Relaxed structures: SrIr2GaSn

One point defect at a time was put into SrIr2GaSn: Ir vacancy (4-fold site); C interstitial. The perfect cell has 30 atoms. Its lattice was held, and the atoms relaxed.

SrIr2GaSn (P4/nmm), relaxed in r2SCAN:
{"group": "P4/nmm", "origin": 2, "cell": {"a": 4.416, "c": 10.595}, "sites": [["Ga", "2b", 0.25, 0.75, 0.5], ["Ir", "2a", 0.25, 0.75, 0], ["Ir", "2c", 0.25, 0.25, 0.3855], ["Sn", "2c", 0.25, 0.25, 0.1353], ["Sr", "2c", 0.25, 0.25, 0.7439]]}

SrIr2GaSn (P4/nmm), relaxed in PBEsol:
{"group": "P4/nmm", "origin": 2, "cell": {"a": 4.374, "c": 10.612}, "sites": [["Ga", "2b", 0.25, 0.75, 0.5], ["Ir", "2a", 0.25, 0.75, 0], ["Ir", "2c", 0.25, 0.25, 0.3844], ["Sn", "2c", 0.25, 0.25, 0.1363], ["Sr", "2c", 0.25, 0.25, 0.7434]]}

A neutral Ir vacancy (4-fold site) in SrIr2GaSn (P4/nmm), 30-atom cell, relaxed in r2SCAN:
{"group": "C222", "cell": {"a": 6.245, "b": 18.734, "c": 10.595}, "sites": [["Ga", "2c", 0, 0.5, 0.5], ["Ga", "2d", 0, 0, 0.5], ["Ga", "4h", 0, 0.1631, 0.5], ["Ga", "4h", 0, 0.3382, 0.5], ["Ir", "2b", 0, 0.5, 0], ["Ir", "4g", 0, 0.1738, 0], ["Ir", "4g", 0, 0.3328, 0], ["Ir", "4k", 0.25, 0.25, 0.608], ["Ir", "8l", 0.2463, 0.0815, 0.3771], ["Sn", "4k", 0.25, 0.25, 0.8571], ["Sn", "8l", 0.2315, 0.0811, 0.1205], ["Sr", "4k", 0.25, 0.25, 0.2606], ["Sr", "8l", 0.2375, 0.4168, 0.7464]]}

A neutral Ir vacancy (4-fold site) in SrIr2GaSn (P4/nmm), 30-atom cell, relaxed in PBEsol:
{"group": "C222", "cell": {"a": 6.185, "b": 18.555, "c": 10.612}, "sites": [["Ga", "2c", 0, 0.5, 0.5], ["Ga", "2d", 0, 0, 0.5], ["Ga", "4h", 0, 0.1626, 0.5], ["Ga", "4h", 0, 0.3388, 0.5], ["Ir", "2b", 0, 0.5, 0], ["Ir", "4g", 0, 0.1751, 0], ["Ir", "4g", 0, 0.3329, 0], ["Ir", "4k", 0.25, 0.25, 0.6077], ["Ir", "8l", 0.2461, 0.0812, 0.3752], ["Sn", "4k", 0.25, 0.25, 0.8545], ["Sn", "8l", 0.2274, 0.0805, 0.1204], ["Sr", "4k", 0.25, 0.25, 0.2616], ["Sr", "8l", 0.2348, 0.4168, 0.746]]}

A neutral C interstitial in SrIr2GaSn (P4/nmm), 30-atom cell, relaxed in r2SCAN:
31
Lattice="4.4157 4.4157 0 -4.4157 8.8314 0 0 0 10.5953" pbc="T T T"
Ir 2.208 2.208 0.027
Sn -0.016 2.224 1.388
Sn 0 6.624 1.405
Sn 0.016 11.024 1.388
Sr 2.207 4.48 2.59
Sr -2.207 8.767 2.59
Sr -2.208 4.416 2.747
Ir -0.164 2.234 4.01
Ir 0 6.624 4.046
Ir 0.164 11.013 4.01
Ga 2.208 2.208 4.643
Ga 0 0 5.218
Ga 0.031 4.42 5.265
Ga -0.031 8.827 5.265
Ga 2.137 6.462 5.362
Ga -2.137 6.785 5.362
Ir -2.208 4.416 6.4
Ir 2.22 4.063 6.527
Ir -2.22 9.184 6.527
C 2.208 2.208 6.767
Sr 0 6.624 7.846
Sr -0.185 2.165 7.919
Sr 0.185 11.082 7.919
Sn -2.208 4.416 9.038
Sn 2.165 4.399 9.197
Sn -2.165 8.848 9.197
Ir -2.189 6.58 10.547
Ir 2.189 6.667 10.547
Ir 0 0 10.565
Ir -0.062 4.426 10.554
Ir 0.062 8.821 10.554

A neutral C interstitial in SrIr2GaSn (P4/nmm), 30-atom cell, relaxed in PBEsol:
31
Lattice="4.3736 4.3736 0 -4.3736 8.7471 0 0 0 10.6118" pbc="T T T"
Ir 2.187 2.187 0.026
Sn -0.018 2.202 1.399
Sn 0 6.56 1.421
Sn 0.018 10.919 1.399
Sr 2.183 4.433 2.593
Sr -2.183 8.688 2.593
Sr -2.187 4.374 2.757
Ir -0.173 2.209 4.007
Ir 0 6.56 4.044
Ir 0.173 10.912 4.007
Ga 2.187 2.187 4.657
Ga 0 0 5.226
Ga 0.03 4.372 5.27
Ga -0.03 8.749 5.27
Ga 2.115 6.404 5.381
Ga -2.115 6.716 5.381
Ir -2.187 4.374 6.418
Ir 2.2 4.04 6.542
Ir -2.2 9.081 6.542
C 2.187 2.187 6.787
Sr -0.182 2.145 7.934
Sr 0 6.56 7.854
Sr 0.182 10.976 7.934
Sn -2.187 4.374 9.039
Sn 2.143 4.355 9.195
Sn -2.143 8.766 9.195
Ir 0 0 10.576
Ir -0.064 4.387 10.569
Ir -2.166 6.517 10.56
Ir 2.166 6.603 10.56
Ir 0.064 8.734 10.569
